Relaxed structures: Rb2WCl6

One point defect at a time was put into Rb2WCl6: Cl vacancy; W vacancy. The perfect cell has 36 atoms. Its lattice was held, and the atoms relaxed.

A neutral Cl vacancy in Rb2WCl6 (Fm-3m), 36-atom cell, relaxed in PBE (VASP):
{"group": "P4mm", "cell": {"a": 10.2, "c": 10.2}, "sites": [["Cl", "1a", 0, 0, 0.2341], ["Cl", "1a", 0, 0, 0.7633], ["Cl", "1b", 0.5, 0.5, 0.7497], ["Cl", "2c", 0, 0.5, 0.2657], ["Cl", "2c", 0, 0.5, 0.7351], ["Cl", "4e", 0, 0.2346, 0.9988], ["Cl", "4e", 0, 0.2651, 0.5015], ["Cl", "4f", 0.2352, 0.5, 0.4971], ["Cl", "4f", 0.2713, 0.5, 0.0121], ["Rb", "4d", 0.2387, 0.2387, 0.254], ["Rb", "4d", 0.2437, 0.2437, 0.7477], ["W", "1a", 0, 0, 0.9979], ["W", "1b", 0.5, 0.5, 0.9727], ["W", "2c", 0, 0.5, 0.5008]]}

A neutral W vacancy in Rb2WCl6 (Fm-3m), 36-atom cell, relaxed in PBE (VASP):
{"group": "Pm-3m", "cell": {"a": 10.2}, "sites": [["Cl", "6e", 0, 0, 0.2911], ["Cl", "6f", 0.2299, 0.5, 0.5], ["Cl", "12h", 0, 0.2717, 0.5], ["Rb", "8g", 0.2133, 0.2133, 0.2133], ["W", "3c", 0, 0.5, 0.5]]}
